Computed properties of Fe5Ni3B4 (Amm2)

Fe5Ni3B4 was built from Co5Ni3B4 (Amm2; itself made from Co2B by substitution) by replacing Co by Fe.

Method
PBEsol: plane-wave DFT (VASP), gave the structure
MACE-MPA-0: machine-learned potential, relaxed for itself
r2SCAN: meta-GGA DFT (VASP), at the PBEsol geometry

Computing times, on virtual CPUs of a shared Intel Xeon server
Method | k-points | One run
PBEsol (VASP) | 4×8×8 | 2.4 min on 8 CPUs
r2SCAN (VASP) | 4×8×8 | 8.4 min on 6 CPUs
MACE-MPA-0 | n/a | 1 s on 1 CPU
One run is the wall time to compute the 12-atom cell from scratch, at fixed geometry with those k-points, plus any analysis of its bands, orbitals and charges, which differs between methods.

The density of states is a broadened average over interpolated bands, and can be 20% or more from the value at the Fermi level itself. The spins were started parallel, and another order may lie lower.

Properties
Formation energy (eV/atom): PBEsol gives −0.334, MACE-MPA-0 gives −0.259
Spin moment per atom (μB): PBEsol gives 0.72, r2SCAN gives 0.97
Volume per atom (Å³): PBEsol gives 8.59, MACE-MPA-0 gives 8.94
Bulk modulus (GPa): MACE-MPA-0 gives 224
Density of states within 0.4 eV of E_F (states/eV per atom): PBEsol gives 0.78, r2SCAN gives 0.57

It has no band gap in PBEsol, and the states at the Fermi level are mainly Fe d and Ni d.

Stability
At 0 K, MACE-MPA-0 finds no imaginary vibration in a supercell of 48 atoms.

Structure
The crystal is orthorhombic (Amm2). Its primitive cell in extended XYZ format, in Å:
12
Lattice="7.0573 0 0 0 2.0842 3.5021 0 -2.0842 3.5021" pbc="T T T"
B 5.3 -1.045 3.499
B 5.3 1.045 3.499
B 1.757 1.045 3.499
B 1.757 -1.045 3.499
Fe 2.384 0 5.239
Fe 4.674 0 5.239
Fe 3.529 0 2.92
Fe 0 0 6.411
Fe 0 0 4.119
Ni 3.529 0 0.585
Ni 5.868 0 1.758
Ni 1.189 0 1.758